Relaxed structures: In2Al2N3As

Shear strain was applied to In2Al2N3As between [100] and [010]. The strain is the decrease of the right angle between them, in hundredths of a radian. Indices refer to the conventional cell of the ordered crystal (Pm). Only the atoms relaxed in the strained cells.

In2Al2N3As (Pm), +1.12% shear strain between [100] and [010], relaxed in PBEsol (VASP):
8
Lattice="5.614 0.0315 0.0008 0.0198 3.5306 0 -0.1504 -0.0008 6.1914" pbc="T T T"
As 0.599 1.755 1.068
In 3.152 1.791 1.062
N 3.528 0.021 2.382
Al 5.418 3.556 2.381
N 0.701 0.004 3.988
Al 2.62 0.017 4.095
N 3.192 1.784 4.94
In 5.398 1.803 4.852

In2Al2N3As (Pm), +2.25% shear strain between [100] and [010], relaxed in PBEsol (VASP):
8
Lattice="5.614 0.0632 0.0008 0.0397 3.5306 0 -0.1504 -0.0017 6.1914" pbc="T T T"
As 0.609 1.744 1.067
In 3.162 1.817 1.062
N 3.528 0.042 2.382
Al 5.438 3.581 2.381
N 0.701 0.008 3.988
Al 2.62 0.033 4.095
N 3.202 1.803 4.941
In 5.408 1.84 4.852

In2Al2N3As (Pm), +3.38% shear strain between [100] and [010], relaxed in PBEsol (VASP):
8
Lattice="5.614 0.095 0.0008 0.0596 3.5306 0 -0.1504 -0.0026 6.1914" pbc="T T T"
As 0.62 1.732 1.067
In 3.172 1.844 1.062
N 3.528 0.063 2.383
Al 5.458 3.606 2.38
N 0.7 0.012 3.987
Al 2.62 0.05 4.096
N 3.212 1.822 4.942
In 5.418 1.878 4.852

In2Al2N3As (Pm), +3.38% shear strain between [100] and [010], relaxed in r2SCAN (VASP):
8
Lattice="5.6084 0.0951 -0.0055 0.0596 3.5373 -0.0001 -0.1572 -0.0026 6.2128" pbc="T T T"
As 0.604 1.74 1.08
In 3.157 1.846 1.063
N 3.529 0.062 2.392
Al 5.451 3.615 2.384
N 0.697 0.012 3.992
Al 2.616 0.047 4.098
N 3.203 1.825 4.949
In 5.418 1.881 4.869
